Computed properties of Ga5B3N6As2 (P3m1)

This crystal was derived from Ga5Al3N6As2 (P3m1; itself made from GaN by substitution) by replacing Al by B.

Our DFT code relaxed the cell in PBEsol, with our DFT code's soft PAW datasets, plane waves to 420 eV, Gaussian smearing of 0.1 eV. A copy was also relaxed with the hybrid HSE06 (our DFT code).

Computing times, on virtual CPUs of a shared AMD EPYC server
Method | k-points | One run
PBEsol (our DFT code) | 10×10×1 | 25 s on 1 CPU
r2SCAN-L (VASP) | 10×10×1 | not given
r2SCAN (our DFT code) | 10×10×1 | 23 s on 1 CPU
HSEsol (our DFT code) | 10×10×1 | 70 s on 4 CPUs
HSE06 (our DFT code) | 10×10×1 | 79 s on 4 CPUs
HSE06 (VASP) | 10×10×1 | not given
One run is the wall time to compute the 16-atom cell from scratch, at fixed geometry with those k-points, plus any analysis of its bands, orbitals and charges, which differs between methods. HSE06 (VASP) takes its exact exchange from every second k-point along each axis.

An atom moved by 1.1 Å as the cell relaxed, so its bonds may not be those that it was built with. A machine-learned potential finds that this structure, once disturbed, distorts and gains at least 165 meV per atom. HSE06 tends to make a metal's bands too wide and its moments too large, so a GGA is often nearer to measurement. The density of states is a broadened average over interpolated bands, and can be 20% or more from the value at the Fermi level itself.

Property | PBEsol | HSE06
Formation energy (eV/atom) | −0.236 | −0.178
Volume per atom (Å³) | 11.55 | 11.76
Density of states within 0.4 eV of E_F (states/eV per atom) | 0.07 | 0.06
Highest phonon at Γ (cm⁻¹) | 1059 | n/a

It has no band gap in PBEsol. It has none in HSEsol or HSE06 either. Local-orbital PBEsol in the program SIESTA disagrees on the formation energy, giving −0.385 eV/atom.

At 0 K, PBEsol finds no imaginary vibration at the zone centre, though r2SCAN in our DFT code finds almost no stiffness against one strain.

The crystal is trigonal, P3m1 (No. 156), with a = 3.012 Å, c = 23.536 Å. Its sites are N 1a (0, 0, 0.0401), 1b (1/3, 2/3, 0.5155), 1a (0, 0, 0.4014), 1b (1/3, 2/3, 0.7155), 1a (0, 0, 0.6013), 1b (1/3, 2/3, 0.9262); B 1a (0, 0, 0.5361), 1a (0, 0, 0.7349), 1b (1/3, 2/3, 0.8624); Ga 1b (1/3, 2/3, 0.0749), 1a (0, 0, 0.3169), 1b (1/3, 2/3, 0.4315), 1b (1/3, 2/3, 0.6313), 1a (0, 0, 0.9605); As 1b (1/3, 2/3, 0.1786), 1a (0, 0, 0.8228).